Relaxed structures: TiNiSi2

In TiNiSi2, every Ni atom was replaced by Ir or Pt. Each began in the structure of TiNiSi2, and the atoms and the lattice relaxed within its symmetry.

TiPtSi2 (P4/mmm), held on the lattice of TiNiSi2, relaxed in PBE (VASP):
{"group": "P4/mmm", "cell": {"a": 3.812, "c": 3.536}, "sites": [["Pt", "1d", 0.5, 0.5, 0.5], ["Si", "2f", 0, 0.5, 0], ["Ti", "1b", 0, 0, 0.5]]}
